Relaxed structures from a DFT study of interstitial O in SiC (F-43m); neutral

They can include metastable forms, forms that only their symmetry keeps from distorting, and reference structures, such as a clean host or a free molecule. Many lattices were held, and may come from another functional.

A supercell with the defect (32 C, 1 O and 32 Si atoms), relaxed in r2SCAN:
65
Lattice="0 8.7081 0 -8.7081 0 0 0 0 8.7081" pbc="T T T"
Si -4.287 4.278 0.019
Si -2.182 6.524 0.003
Si -4.366 8.689 0.007
Si -6.251 6.306 0.22
C -7.616 1.06 1.077
C -3.268 1.083 1.083
C -5.434 3.242 1.098
C -1.076 3.262 1.08
C -7.602 5.428 1.098
C -3.24 5.418 1.108
C -1.095 7.621 1.086
C -5.34 7.58 1.206
Si -8.701 2.172 2.168
Si -4.348 2.161 2.182
Si -6.515 4.329 2.197
Si -2.153 4.341 2.186
Si -8.699 6.541 2.173
Si -4.287 6.508 2.248
Si -6.519 8.68 2.184
Si -2.184 8.706 2.179
C -1.097 1.097 3.249
C -7.62 3.278 3.249
C -5.444 1.085 3.26
C -3.262 3.261 3.265
C -5.434 5.428 3.285
C -1.076 5.447 3.264
C -7.623 7.616 3.27
C -3.246 7.621 3.29
Si -0.011 0.018 4.334
Si -6.528 2.205 4.321
Si -2.182 2.177 4.349
Si -2.185 6.532 4.346
Si -4.348 4.344 4.365
Si -8.701 4.359 4.355
Si -6.533 6.531 4.363
Si -4.363 8.703 4.354
C -3.283 1.093 5.433
C -7.635 1.166 5.36
C -5.444 3.266 5.441
C -1.097 3.278 5.43
C -3.268 5.443 5.443
C -5.462 7.624 5.442
C -1.143 7.641 5.396
C -7.616 5.45 5.467
Si -6.58 0.079 6.448
Si -2.209 0.007 6.519
Si -4.363 2.172 6.532
Si -0.011 2.192 6.508
Si -2.184 4.347 6.528
Si -4.366 6.519 6.546
Si -0.096 6.539 6.453
Si -6.519 4.343 6.554
C -7.927 7.876 7.359
C -5.462 1.084 7.611
C -1.142 1.13 7.593
C -3.245 3.236 7.613
C -7.623 3.256 7.619
C -1.095 5.44 7.614
C -3.276 7.612 7.622
C -5.339 5.32 7.655
O -6.694 7.386 7.847
Si -0.096 0.073 8.695
Si -6.533 2.164 8.704
Si -2.185 2.18 8.703
Si -8.699 4.354 8.693

A supercell with the defect (108 C, 1 O and 108 Si atoms), relaxed in r2SCAN:
217
Lattice="0 13.0622 0 -13.0622 0 0 0 0 13.0622" pbc="T T T"
Si -4.358 0.001 0
Si -6.536 2.173 0.002
Si -8.707 4.347 0.003
Si -4.357 4.356 0.001
Si -10.877 6.522 0.008
Si -6.505 6.504 0.007
Si -2.174 6.533 0
Si -8.625 8.624 0.026
Si -4.352 8.705 0.003
Si -6.529 10.875 0.01
Si -8.72 13.04 0.01
Si -10.602 10.65 0.235
C -11.971 1.062 1.075
C -7.624 1.082 1.089
C -3.269 1.091 1.088
C -9.801 3.258 1.087
C -5.442 3.262 1.089
C -1.089 3.261 1.087
C -11.973 5.438 1.09
C -7.611 5.429 1.094
C -3.259 5.439 1.089
C -9.776 7.592 1.11
C -5.427 7.606 1.096
C -1.081 7.627 1.084
C -11.948 9.764 1.121
C -7.585 9.768 1.117
C -3.264 9.798 1.087
C -5.442 11.971 1.092
C -1.089 11.979 1.083
C -9.684 11.929 1.215
Si -2.181 0.001 2.18
Si -13.058 2.167 2.174
Si -8.709 2.171 2.176
Si -4.355 2.177 2.178
Si -10.883 4.348 2.178
Si -6.526 4.345 2.182
Si -2.173 4.352 2.177
Si -13.06 6.53 2.175
Si -8.694 6.509 2.194
Si -4.342 6.524 2.182
Si -10.863 8.666 2.219
Si -6.504 8.688 2.197
Si -2.172 8.711 2.174
Si -13.048 10.894 2.174
Si -4.352 10.882 2.18
Si -10.87 13.033 2.184
Si -6.527 13.06 2.183
Si -8.625 10.859 2.261
C -9.794 1.082 3.266
C -5.441 1.09 3.266
C -1.088 1.085 3.265
C -11.973 3.26 3.262
C -7.619 3.26 3.267
C -3.264 3.266 3.263
C -9.794 5.432 3.273
C -5.437 5.437 3.268
C -1.086 5.444 3.262
C -11.972 7.605 3.28
C -7.608 7.606 3.279
C -3.256 7.619 3.266
C -9.776 9.775 3.293
C -5.427 9.789 3.279
C -1.081 9.801 3.258
C -11.968 11.966 3.272
C -7.573 11.97 3.313
C -3.267 11.973 3.267
Si -2.178 2.179 4.35
Si -13.061 4.356 4.348
Si -4.356 0 4.355
Si -10.882 2.174 4.352
Si -6.531 2.175 4.355
Si -8.704 4.347 4.358
Si -4.351 4.352 4.354
Si -10.88 6.523 4.362
Si -6.522 6.522 4.363
Si -2.172 6.532 4.353
Si -13.06 8.71 4.355
Si -8.694 8.691 4.376
Si -4.342 8.703 4.361
Si -10.877 10.877 4.363
Si -6.505 10.878 4.381
Si -2.174 10.885 4.352
Si -8.7 13.059 4.362
Si 0.001 13.061 4.355
C -11.975 1.09 5.441
C -7.618 1.09 5.445
C -3.271 1.093 5.435
C -9.796 3.265 5.441
C -5.444 3.266 5.441
C -1.092 3.273 5.433
C -11.974 5.448 5.437
C -7.617 5.438 5.447
C -3.264 5.445 5.44
C -5.437 7.617 5.448
C -1.086 7.623 5.441
C -11.973 9.795 5.447
C -3.259 9.796 5.446
C -9.794 11.972 5.447
C -1.09 11.974 5.442
C -9.794 7.612 5.454
C -7.611 9.791 5.456
C -5.435 11.975 5.454
Si -10.886 0.003 6.531
Si -6.534 0 6.534
Si -2.187 0.006 6.521
Si -8.707 2.178 6.529
Si -4.359 2.18 6.527
Si -0.004 2.19 6.518
Si -10.884 4.367 6.518
Si -6.53 4.352 6.533
Si -2.179 4.359 6.526
Si -13.061 6.537 6.529
Si -8.704 6.527 6.538
Si -4.351 6.531 6.533
Si -10.883 8.708 6.537
Si -6.526 8.703 6.54
Si -2.173 8.708 6.533
Si -8.707 10.882 6.538
Si -4.357 10.885 6.529
Si -0.002 10.887 6.533
C -9.798 1.096 7.613
C -5.451 1.093 7.616
C -1.106 1.106 7.596
C -11.979 3.297 7.588
C -7.621 3.266 7.619
C -3.274 3.274 7.611
C -9.796 5.444 7.62
C -5.444 5.444 7.619
C -1.092 5.452 7.612
C -11.973 7.623 7.625
C -7.619 7.618 7.625
C -3.264 7.622 7.619
C -9.801 9.798 7.627
C -5.442 9.796 7.623
C -1.089 9.799 7.624
C -11.981 11.98 7.619
C -7.623 11.974 7.624
C -3.286 11.98 7.602
Si -8.718 0 8.71
Si -4.368 0.004 8.7
Si -0.018 0.029 8.678
Si -10.89 2.222 8.664
Si -6.539 2.177 8.708
Si -2.189 2.189 8.696
Si -8.707 4.356 8.707
Si -4.359 4.358 8.706
Si -0.004 4.367 8.695
Si -10.882 6.533 8.711
Si -6.531 6.531 8.71
Si -2.178 6.536 8.706
Si -13.058 8.711 8.718
Si -8.709 8.709 8.714
Si -4.355 8.707 8.708
Si -10.892 10.895 8.714
Si -6.536 10.883 8.712
Si -2.21 10.893 8.678
C -11.997 1.179 9.706
C -1.158 12.003 9.732
C -7.627 1.086 9.799
C -3.288 1.104 9.781
C -9.798 3.272 9.789
C -5.451 3.269 9.792
C -1.106 3.289 9.779
C -11.975 5.445 9.795
C -7.618 5.44 9.795
C -3.271 5.45 9.792
C -9.794 7.619 9.803
C -5.441 7.619 9.795
C -1.088 7.62 9.8
C -11.971 9.81 9.823
C -7.624 9.796 9.803
C -3.269 9.797 9.794
C -9.82 11.982 9.801
C -5.448 11.974 9.798
Si -10.94 0.095 10.791
Si -0.102 10.905 10.797
Si -2.211 0.021 10.864
Si -8.718 2.175 10.885
Si -4.368 2.185 10.881
Si -0.018 2.207 10.856
Si -10.886 4.354 10.882
Si -6.534 4.351 10.886
Si -2.187 4.365 10.879
Si -8.7 6.523 10.888
Si -4.356 6.53 10.885
Si 0.001 6.53 10.887
Si -10.87 8.701 10.914
Si -6.527 8.702 10.887
Si -2.181 8.706 10.885
Si -8.72 10.875 10.907
Si -4.358 10.885 10.884
Si -6.541 13.059 10.889
C -12.282 12.243 11.704
C -1.158 1.153 11.944
C -9.82 1.084 11.965
C -5.448 1.087 11.973
C -11.981 3.266 11.967
C -7.623 3.261 11.974
C -3.286 3.283 11.968
C -9.794 5.438 11.976
C -5.435 5.431 11.973
C -1.09 5.443 11.973
C -11.968 7.613 11.981
C -7.573 7.572 11.977
C -3.267 7.618 11.974
C -9.684 9.67 12.018
C -5.442 9.793 11.977
C -1.089 9.802 11.968
C -7.626 11.964 11.983
C -3.27 11.978 11.969
O -11.084 11.718 12.229
Si -0.102 0.088 13.042
Si -10.892 2.171 13.052
Si -2.21 2.207 13.055
Si -0.002 4.352 13.06
Si -13.048 8.711 13.054
Si -2.18 10.89 13.057

A supercell with the defect (32 C, 1 O and 32 Si atoms), relaxed in HSE06 with r2SCAN's correction to the forces for the k-mesh:
65
Lattice="0 8.6873 0 -8.6873 0 0 0 0 8.6873" pbc="T T T"
Si -6.516 2.162 0.001
Si -4.268 4.265 0.024
Si -2.175 6.512 0.006
Si -4.357 8.669 0.009
Si -6.232 6.287 0.224
C -7.597 1.062 1.085
C -3.261 1.079 1.084
C -5.421 3.234 1.102
C -1.074 3.255 1.082
C -7.585 5.413 1.104
C -3.232 5.407 1.111
C -1.091 7.603 1.09
C -5.336 7.565 1.204
Si -2.178 0 2.176
Si -8.679 2.171 2.168
Si -4.335 2.158 2.18
Si -6.498 4.321 2.196
Si -2.146 4.333 2.185
Si -8.677 6.527 2.172
Si -4.279 6.495 2.244
Si -6.504 8.665 2.185
C -1.096 1.096 3.245
C -7.603 3.272 3.248
C -5.431 1.084 3.258
C -3.255 3.255 3.262
C -5.423 5.416 3.281
C -1.073 5.434 3.263
C -7.606 7.599 3.268
C -3.24 7.604 3.284
Si -0.011 0.021 4.326
Si -6.51 2.205 4.313
Si -2.175 2.175 4.343
Si -2.181 6.518 4.337
Si -4.35 8.685 4.346
Si -4.336 4.337 4.358
Si -8.678 4.353 4.35
Si -6.516 6.519 4.355
C -7.619 1.166 5.35
C -3.275 1.091 5.425
C -5.431 3.259 5.434
C -1.094 3.271 5.423
C -3.261 5.432 5.435
C -5.447 7.608 5.431
C -1.144 7.625 5.384
C -7.598 5.441 5.462
Si -6.563 0.086 6.428
Si -0.098 6.534 6.439
Si -2.201 0.009 6.507
Si -4.351 2.168 6.52
Si -0.009 2.189 6.497
Si -6.5 4.337 6.544
Si -2.177 4.34 6.516
Si -4.356 6.506 6.534
C -7.895 7.857 7.352
C -5.453 1.078 7.599
C -1.134 1.123 7.58
C -7.605 3.249 7.607
C -3.234 3.224 7.6
C -5.316 5.3 7.644
C -1.092 5.431 7.601
C -3.269 7.595 7.609
O -6.682 7.31 7.786
Si -0.086 0.073 8.683
Si -2.174 2.173 8.686
Si -8.677 4.347 8.677

A supercell with the defect (32 C, 1 O and 32 Si atoms), relaxed in PBEsol with r2SCAN's correction to the forces for the k-mesh:
65
Lattice="0 8.7165 0 -8.7165 0 0 0 0 8.7165" pbc="T T T"
Si -0.056 0.064 0.015
Si -6.532 2.179 0.008
Si -4.259 4.268 0.034
Si -2.171 6.542 0.008
Si -6.266 6.273 0.232
C -7.62 1.086 1.102
C -3.269 1.082 1.084
C -5.429 3.245 1.114
C -1.076 3.273 1.085
C -3.24 5.435 1.115
C -1.082 7.627 1.102
C -7.607 5.408 1.154
C -5.401 7.609 1.156
Si -2.182 0.003 2.181
Si -8.709 2.192 2.181
Si -4.343 2.164 2.193
Si -6.515 4.327 2.223
Si -2.154 4.353 2.193
Si -8.7 6.544 2.193
Si -4.316 6.525 2.225
Si -6.533 8.708 2.193
C -5.447 1.088 3.275
C -1.102 1.108 3.254
C -7.628 3.279 3.273
C -3.264 3.27 3.275
C -5.438 5.444 3.294
C -1.082 5.453 3.275
C -7.628 7.634 3.283
C -3.271 7.634 3.274
Si -0.017 0.028 4.335
Si -6.529 2.216 4.333
Si -2.205 6.54 4.333
Si -4.363 -0.001 4.365
Si -2.179 2.189 4.361
Si -8.705 4.374 4.365
Si -4.347 4.358 4.375
Si -6.537 6.548 4.374
C -3.281 1.1 5.445
C -7.652 1.178 5.371
C -1.093 3.289 5.445
C -1.17 7.659 5.371
C -5.449 3.276 5.455
C -7.632 5.471 5.47
C -3.269 5.456 5.456
C -5.463 7.64 5.466
Si -6.578 0.12 6.436
Si -0.108 6.59 6.438
Si -2.199 0.012 6.527
Si -4.356 2.182 6.542
Si -0.004 2.209 6.526
Si -2.171 4.368 6.542
Si -6.518 4.373 6.57
Si -4.365 6.527 6.568
C -7.89 7.902 7.379
C -5.465 1.08 7.627
C -1.109 1.113 7.608
C -3.221 3.229 7.626
C -7.621 3.273 7.636
C -1.074 5.472 7.628
C -3.268 7.626 7.636
C -5.295 5.298 7.679
O -6.913 6.938 7.651
Si -2.162 2.172 8.715
Si -8.695 4.373 8.715
Si -4.365 8.703 8.715
